Computed properties of PdAu2Zn6 (C2/m)

The starting structure is a calculated one from the Alexandria database (agm005723125).

Method
r2SCAN: meta-GGA DFT (our DFT code), gave the structure
PBEsol: plane-wave DFT (our DFT code), relaxed for itself
PET-MAD-S 1.6: machine-learned potential, relaxed for itself

Computing times, on virtual CPUs of a shared AMD EPYC server
Method | k-points | One run
r2SCAN (our DFT code) | 9×9×4 | 94 s on 1 CPU
r2SCAN (VASP) | 9×9×4 | not given
PBEsol (our DFT code) | 9×9×4 | 61 s on 1 CPU
r2SCAN+SOC (our DFT code) | 9×9×4 | 2.3 min on 2 CPUs
HSE06 (our DFT code) | 9×9×4 | 66 s on 8 CPUs
PET-MAD-S 1.6 | n/a | under 1 s on 1 CPU
One run is the wall time to compute the 9-atom cell from scratch, at fixed geometry with those k-points, plus any analysis of its bands, orbitals and charges, which differs between methods.

The density of states is a broadened average over interpolated bands, and can be 20% or more from the value at the Fermi level itself.

Structure
The crystal is monoclinic (C2/m). Its primitive cell in JSON:
{"lattice_angstrom": [[4.4928, -1.8796, -0.0165], [4.4928, 1.8796, -0.0165], [-2.9163, 0.0, 7.8415]], "species": ["Zn", "Zn", "Zn", "Zn", "Zn", "Zn", "Pd", "Au", "Au"], "fractional": [[0.9987, 0.9987, 0.6696], [0.0013, 0.0013, 0.3304], [0.3326, 0.3326, 0.103], [0.6674, 0.6674, 0.897], [0.3408, 0.3408, 0.7867], [0.6592, 0.6592, 0.2133], [0.0, 0.0, 0.0], [0.3283, 0.3283, 0.424], [0.6717, 0.6717, 0.576]]}

Properties
Property | Method and value
Formation energy (eV/atom) | r2SCAN gives −0.273, PBEsol gives −0.276, PET-MAD-S 1.6 gives −0.266
Volume per atom (Å³) | r2SCAN gives 14.70, PBEsol gives 14.44, PET-MAD-S 1.6 gives 14.79
Bulk modulus (GPa) | PBEsol gives 135, PET-MAD-S 1.6 gives 99
Density of states at E_F (states/eV per atom) | r2SCAN gives 0.20, PBEsol gives 0.20
Shear modulus (GPa) | PBEsol gives 42, PET-MAD-S 1.6 gives 24

It has no band gap in r2SCAN. It has none in HSE06 either.

Stability
At 0 K, PBEsol finds no imaginary vibration at the zone centre.